Relaxed structures: Cm3CdO4

In Cm3CdO4, every Cm atom was replaced by Mn, Fe, Co or La. Each began in the structure of Cm3CdO4, and the atoms and the lattice relaxed within its symmetry.

Cm3CdO4 (R-3m), spin-polarized, relaxed in LDA+U:
{"group": "R-3m", "cell": {"a": 6.876, "c": 8.582}, "sites": [["Cd", "3a", 0, 0, 0], ["Cm", "9e", 0, 0.5, 0], ["O", "3b", 0, 0, 0.5], ["O", "9d", 0, 0.5, 0.5]]}

Cm3CdO4 (R-3m), spin-polarized, relaxed in r2SCAN:
{"group": "R-3m", "cell": {"a": 6.951, "c": 8.796}, "sites": [["Cd", "3a", 0, 0, 0], ["Cm", "9e", 0, 0.5, 0], ["O", "3b", 0, 0, 0.5], ["O", "9d", 0, 0.5, 0.5]]}

Mn3CdO4 (R-3m), spin-polarized, relaxed in LDA+U:
{"group": "R-3m", "cell": {"a": 6.303, "c": 7.497}, "sites": [["Cd", "3a", 0, 0, 0], ["Mn", "9e", 0, 0.5, 0], ["O", "3b", 0, 0, 0.5], ["O", "9d", 0, 0.5, 0.5]]}

CdFe3O4 (R-3m), spin-polarized, relaxed in PBEsol:
{"group": "R-3m", "cell": {"a": 6.004, "c": 8.024}, "sites": [["Cd", "3a", 0, 0, 0], ["Fe", "9e", 0, 0.5, 0], ["O", "3b", 0, 0, 0.5], ["O", "9d", 0, 0.5, 0.5]]}

CdFe3O4 (R-3m), spin-polarized, relaxed in LDA+U:
{"group": "R-3m", "cell": {"a": 5.904, "c": 7.972}, "sites": [["Cd", "3a", 0, 0, 0], ["Fe", "9e", 0, 0.5, 0], ["O", "3b", 0, 0, 0.5], ["O", "9d", 0, 0.5, 0.5]]}

CdCo3O4 (R-3m), spin-polarized, relaxed in LDA+U:
{"group": "R-3m", "cell": {"a": 5.842, "c": 7.857}, "sites": [["Cd", "3a", 0, 0, 0], ["Co", "9e", 0, 0.5, 0], ["O", "3b", 0, 0, 0.5], ["O", "9d", 0, 0.5, 0.5]]}

La3CdO4 (Pm-3m), relaxed in LDA+U:
{"group": "Pm-3m", "cell": {"a": 5.028}, "sites": [["Cd", "1a", 0, 0, 0], ["La", "3c", 0, 0.5, 0.5], ["O", "1b", 0.5, 0.5, 0.5], ["O", "3d", 0, 0, 0.5]]}

La3CdO4 (R-3m), held on the lattice of Cm3CdO4, relaxed in PBEsol:
{"group": "R-3m", "cell": {"a": 6.907, "c": 8.556}, "sites": [["Cd", "3a", 0, 0, 0], ["La", "9e", 0, 0.5, 0], ["O", "3b", 0, 0, 0.5], ["O", "9d", 0, 0.5, 0.5]]}

La3CdO4 (R-3m), held on the lattice of Cm3CdO4, relaxed in LDA+U:
{"group": "R-3m", "cell": {"a": 6.876, "c": 8.581}, "sites": [["Cd", "3a", 0, 0, 0], ["La", "9e", 0, 0.5, 0], ["O", "3b", 0, 0, 0.5], ["O", "9d", 0, 0.5, 0.5]]}

La3CdO4 (R-3m), held on the lattice of Cm3CdO4, relaxed in r2SCAN:
{"group": "R-3m", "cell": {"a": 6.952, "c": 8.789}, "sites": [["Cd", "3a", 0, 0, 0], ["La", "9e", 0, 0.5, 0], ["O", "3b", 0, 0, 0.5], ["O", "9d", 0, 0.5, 0.5]]}
